Relaxed structures: Pd2AgSn

Films of Pd2AgSn with (110) faces were cut to different thicknesses. Each has the bulk's composition, and bare surfaces. The in-plane lattice was held at the bulk's, and all atoms relaxed.

Pd2AgSn (Fm-3m), relaxed in r2SCAN+SOC:
{"group": "Fm-3m", "cell": {"a": 6.441}, "sites": [["Ag", "4a", 0, 0, 0], ["Pd", "8c", 0.25, 0.25, 0.25], ["Sn", "4b", 0, 0, 0.5]]}

The (110) surface of Pd2AgSn (Fm-3m), 4.5 Å film, relaxed in r2SCAN:
8
Lattice="4.5549 0 0 0 6.4416 0 0 0 15.2595" pbc="T T F"
Ag 2.277 3.221 6.188
Sn 2.277 0 6.425
Pd 0 1.494 6.727
Pd 0 4.948 6.727
Pd 2.277 1.727 8.533
Pd 2.277 4.715 8.533
Sn 0 3.221 8.835
Ag 0 0 9.072

The (110) surface of Pd2AgSn (Fm-3m), 4.5 Å film, relaxed in PBEsol:
8
Lattice="4.5191 0 0 0 6.391 0 0 0 15.2595" pbc="T T F"
Ag 2.26 3.195 6.219
Sn 2.26 0 6.42
Pd 0 1.495 6.726
Pd 0 4.896 6.726
Pd 2.26 1.701 8.534
Pd 2.26 4.69 8.534
Sn 0 3.195 8.84
Ag 0 0 9.041

The (110) surface of Pd2AgSn (Fm-3m), 4.5 Å film, relaxed in r2SCAN+SOC:
8
Lattice="4.5544 0 0 0 6.4409 0 0 0 15.2595" pbc="T T F"
Ag 2.277 3.22 6.188
Sn 2.277 0 6.424
Pd 0 1.493 6.727
Pd 0 4.948 6.727
Pd 2.277 1.727 8.533
Pd 2.277 4.714 8.533
Sn 0 3.22 8.836
Ag 0 0 9.071

The (110) surface of Pd2AgSn (Fm-3m), 6.8 Å film, relaxed in r2SCAN:
12
Lattice="4.5549 0 0 0 6.4416 0 0 0 17.5191" pbc="T T F"
Ag 2.277 3.221 6.371
Sn 2.277 0 6.48
Pd 0 1.594 6.599
Pd 0 4.848 6.599
Ag 0 0 8.76
Pd 2.277 1.633 8.76
Sn 0 3.221 8.76
Pd 2.277 4.808 8.76
Pd 0 1.594 10.92
Pd 0 4.848 10.92
Sn 2.277 0 11.039
Ag 2.277 3.221 11.148

The (110) surface of Pd2AgSn (Fm-3m), 6.8 Å film, relaxed in PBEsol:
12
Lattice="4.5191 0 0 0 6.391 0 0 0 17.5191" pbc="T T F"
Ag 2.26 3.195 6.391
Sn 2.26 0 6.49
Pd 0 1.584 6.612
Pd 0 4.807 6.612
Ag 0 0 8.76
Pd 2.26 1.622 8.76
Sn 0 3.195 8.76
Pd 2.26 4.769 8.76
Pd 0 1.584 10.907
Pd 0 4.807 10.907
Sn 2.26 0 11.029
Ag 2.26 3.195 11.128

The (110) surface of Pd2AgSn (Fm-3m), 6.8 Å film, relaxed in r2SCAN+SOC:
12
Lattice="4.5544 0 0 0 6.4409 0 0 0 17.5191" pbc="T T F"
Ag 2.277 3.22 6.373
Sn 2.277 0 6.479
Pd 0 1.593 6.6
Pd 0 4.848 6.6
Ag 0 0 8.76
Pd 2.277 1.634 8.76
Sn 0 3.22 8.76
Pd 2.277 4.807 8.76
Pd 0 1.593 10.919
Pd 0 4.848 10.919
Sn 2.277 0 11.04
Ag 2.277 3.22 11.146

The (110) surface of Pd2AgSn (Fm-3m), 9.0 Å film, relaxed in r2SCAN:
16
Lattice="4.5549 0 0 0 6.4416 0 0 0 19.7786" pbc="T T F"
Sn 2.277 0 6.34
Ag 2.277 3.221 6.336
Pd 0 1.515 6.65
Pd 0 4.926 6.65
Pd 2.277 1.567 8.651
Pd 2.277 4.875 8.651
Sn 0 3.221 8.757
Ag 0 0 8.925
Ag 2.277 3.221 10.854
Sn 2.277 0 11.022
Pd 0 1.654 11.128
Pd 0 4.788 11.128
Pd 2.277 1.705 13.129
Pd 2.277 4.736 13.129
Ag 0 0 13.442
Sn 0 3.221 13.438

The (110) surface of Pd2AgSn (Fm-3m), 9.0 Å film, relaxed in PBEsol:
16
Lattice="4.5191 0 0 0 6.391 0 0 0 19.7786" pbc="T T F"
Sn 2.26 0 6.365
Ag 2.26 3.195 6.374
Pd 0 1.515 6.673
Pd 0 4.876 6.673
Pd 2.26 1.556 8.665
Pd 2.26 4.835 8.665
Sn 0 3.195 8.778
Ag 0 0 8.923
Ag 2.26 3.195 10.856
Sn 2.26 0 11.001
Pd 0 1.639 11.114
Pd 0 4.751 11.114
Pd 2.26 1.681 13.106
Pd 2.26 4.71 13.106
Ag 0 0 13.404
Sn 0 3.195 13.414

The (110) surface of Pd2AgSn (Fm-3m), 9.0 Å film, relaxed in r2SCAN+SOC:
16
Lattice="4.5544 0 0 0 6.4409 0 0 0 19.7786" pbc="T T F"
Sn 2.277 0 6.343
Ag 2.277 3.22 6.339
Pd 0 1.515 6.65
Pd 0 4.926 6.65
Pd 2.277 1.567 8.651
Pd 2.277 4.874 8.651
Sn 0 3.22 8.757
Ag 0 0 8.926
Ag 2.277 3.22 10.853
Sn 2.277 0 11.021
Pd 0 1.654 11.127
Pd 0 4.787 11.127
Pd 2.277 1.705 13.128
Pd 2.277 4.736 13.128
Ag 0 0 13.44
Sn 0 3.22 13.436
